Relaxed structures: InAs

Shear strain was applied to InAs between [0001] and [1-100]. The strain is the decrease of the right angle between them, in hundredths of a radian. Only the atoms relaxed in the strained cells.

InAs (P63mc), relaxed in TM (VASP):
{"group": "P6_3mc", "cell": {"a": 4.289, "c": 7.052}, "sites": [["As", "2b", "1/3", "2/3", 0.3747], ["In", "2b", "1/3", "2/3", 0.0007]]}

InAs (P63mc), +2.25% shear strain between [0001] and [1-100], relaxed in r2SCAN (VASP):
{"group": "Cm", "cell": {"a": 7.468, "b": 4.311, "c": 7.084, "beta": 91.29}, "sites": [["As", "2a", 0.1658, 0.5, 0.3749], ["As", "2a", 0.3323, 0, 0.8749], ["In", "2a", 0.1676, 0.5, 0.0005], ["In", "2a", 0.3343, 0, 0.5005]]}

InAs (P63mc), +2.25% shear strain between [0001] and [1-100], relaxed in PBEsol (VASP):
{"group": "Cm", "cell": {"a": 7.444, "b": 4.298, "c": 7.063, "beta": 91.29}, "sites": [["As", "2a", 0.1657, 0.5, 0.3749], ["As", "2a", 0.3324, 0, 0.8749], ["In", "2a", 0.1678, 0.5, 0.0005], ["In", "2a", 0.3342, 0, 0.5005]]}

InAs (P63mc), +2.25% shear strain between [0001] and [1-100], relaxed in TM (VASP):
{"group": "Cm", "cell": {"a": 7.43, "b": 4.289, "c": 7.052, "beta": 91.29}, "sites": [["As", "2a", 0.1661, 0.5, 0.3747], ["As", "2a", 0.3317, 0, 0.8746], ["In", "2a", 0.1672, 0.5, 0.0009], ["In", "2a", 0.335, 0, 0.5006]]}

InAs (P63mc), +2.25% shear strain between [0001] and [1-100], relaxed in HSE06 (VASP):
{"group": "Cm", "cell": {"a": 7.464, "b": 4.309, "c": 7.069, "beta": 91.29}, "sites": [["As", "2a", 0.166, 0.5, 0.3751], ["As", "2a", 0.3322, 0, 0.8751], ["In", "2a", 0.1674, 0.5, 0.0003], ["In", "2a", 0.3345, 0, 0.5003]]}

InAs (P63mc), +2.25% shear strain between [0001] and [1-100], relaxed in r2SCAN0 (VASP):
{"group": "Cm", "cell": {"a": 7.409, "b": 4.277, "c": 7.012, "beta": 91.29}, "sites": [["As", "2a", 0.1658, 0.5, 0.3751], ["As", "2a", 0.3323, 0, 0.8751], ["In", "2a", 0.1675, 0.5, 0.0003], ["In", "2a", 0.3344, 0, 0.5003]]}

InAs (P63mc), +4.5% shear strain between [0001] and [1-100], relaxed in r2SCAN (VASP):
{"group": "Cm", "cell": {"a": 7.469, "b": 4.311, "c": 7.086, "beta": 92.58}, "sites": [["As", "2a", 0.1651, 0.5, 0.3748], ["As", "2a", 0.3311, 0, 0.8748], ["In", "2a", 0.1684, 0.5, 0.0006], ["In", "2a", 0.3354, 0, 0.5006]]}

InAs (P63mc), +4.5% shear strain between [0001] and [1-100], relaxed in PBEsol (VASP):
{"group": "Cm", "cell": {"a": 7.446, "b": 4.298, "c": 7.064, "beta": 92.58}, "sites": [["As", "2a", 0.165, 0.5, 0.3748], ["As", "2a", 0.3311, 0, 0.8748], ["In", "2a", 0.1685, 0.5, 0.0006], ["In", "2a", 0.3354, 0, 0.5006]]}

InAs (P63mc), +4.5% shear strain between [0001] and [1-100], relaxed in TM (VASP):
{"group": "Cm", "cell": {"a": 7.431, "b": 4.289, "c": 7.054, "beta": 92.58}, "sites": [["As", "2a", 0.1644, 0.5, 0.3746], ["As", "2a", 0.3315, 0, 0.8746], ["In", "2a", 0.1691, 0.5, 0.0009], ["In", "2a", 0.3349, 0, 0.5007]]}

InAs (P63mc), +4.5% shear strain between [0001] and [1-100], relaxed in HSE06 (VASP):
{"group": "Cm", "cell": {"a": 7.465, "b": 4.309, "c": 7.07, "beta": 92.58}, "sites": [["As", "2a", 0.1655, 0.5, 0.3751], ["As", "2a", 0.331, 0, 0.875], ["In", "2a", 0.1679, 0.5, 0.0004], ["In", "2a", 0.3357, 0, 0.5004]]}

InAs (P63mc), +4.5% shear strain between [0001] and [1-100], relaxed in r2SCAN0 (VASP):
{"group": "Cm", "cell": {"a": 7.41, "b": 4.277, "c": 7.013, "beta": 92.58}, "sites": [["As", "2a", 0.1652, 0.5, 0.3751], ["As", "2a", 0.331, 0, 0.875], ["In", "2a", 0.1682, 0.5, 0.0003], ["In", "2a", 0.3356, 0, 0.5004]]}

InAs (P63mc), +6.75% shear strain between [0001] and [1-100], relaxed in r2SCAN (VASP):
{"group": "Cm", "cell": {"a": 7.472, "b": 4.311, "c": 7.088, "beta": 93.87}, "sites": [["As", "2a", 0.1646, 0.5, 0.3748], ["As", "2a", 0.3297, 0, 0.8747], ["In", "2a", 0.1691, 0.5, 0.0006], ["In", "2a", 0.3366, 0, 0.5007]]}

InAs (P63mc), +6.75% shear strain between [0001] and [1-100], relaxed in PBEsol (VASP):
{"group": "Cm", "cell": {"a": 7.448, "b": 4.298, "c": 7.067, "beta": 93.87}, "sites": [["As", "2a", 0.1645, 0.5, 0.3748], ["As", "2a", 0.3296, 0, 0.8747], ["In", "2a", 0.1691, 0.5, 0.0006], ["In", "2a", 0.3368, 0, 0.5007]]}

InAs (P63mc), +6.75% shear strain between [0001] and [1-100], relaxed in TM (VASP):
{"group": "Cm", "cell": {"a": 7.434, "b": 4.289, "c": 7.056, "beta": 93.87}, "sites": [["As", "2a", 0.1652, 0.5, 0.3746], ["As", "2a", 0.3288, 0, 0.8744], ["In", "2a", 0.1684, 0.5, 0.0007], ["In", "2a", 0.3377, 0, 0.5011]]}

InAs (P63mc), +6.75% shear strain between [0001] and [1-100], relaxed in HSE06 (VASP):
{"group": "Cm", "cell": {"a": 7.468, "b": 4.309, "c": 7.072, "beta": 93.87}, "sites": [["As", "2a", 0.1652, 0.5, 0.3751], ["As", "2a", 0.3295, 0, 0.8748], ["In", "2a", 0.1683, 0.5, 0.0004], ["In", "2a", 0.337, 0, 0.5005]]}

InAs (P63mc), +6.75% shear strain between [0001] and [1-100], relaxed in r2SCAN0 (VASP):
{"group": "Cm", "cell": {"a": 7.412, "b": 4.277, "c": 7.015, "beta": 93.87}, "sites": [["As", "2a", 0.1649, 0.5, 0.375], ["As", "2a", 0.3295, 0, 0.8749], ["In", "2a", 0.1686, 0.5, 0.0004], ["In", "2a", 0.337, 0, 0.5005]]}
